Relaxed structures: GeO2

In GeO2, a fraction x of the Ge atoms was replaced by Sn. Every composition used one cell of 9 atoms with 3 of these sites, and the atoms and the lattice relaxed.

SnGe2O6 (C2), relaxed in LDA (CP2K):
{"group": "C2", "cell": {"a": 8.91, "b": 4.823, "c": 5.75, "beta": 90.19}, "sites": [["Ge", "4c", 0.2227, 0.2214, 0.1592], ["O", "4c", 0.047, 0.3304, 0.2386], ["O", "4c", 0.1583, 0.7972, 0.6109], ["O", "4c", 0.2138, 0.8699, 0.0984], ["Sn", "2b", 0, 0.5621, 0.5]]}

SnO2 (P3221), relaxed in LDA (CP2K):
{"group": "P3_221", "cell": {"a": 5.128, "c": 6.095}, "sites": [["O", "6c", 0.0398, 0.6641, 0.0904], ["Sn", "3b", 0, 0.4252, "5/6"]]}
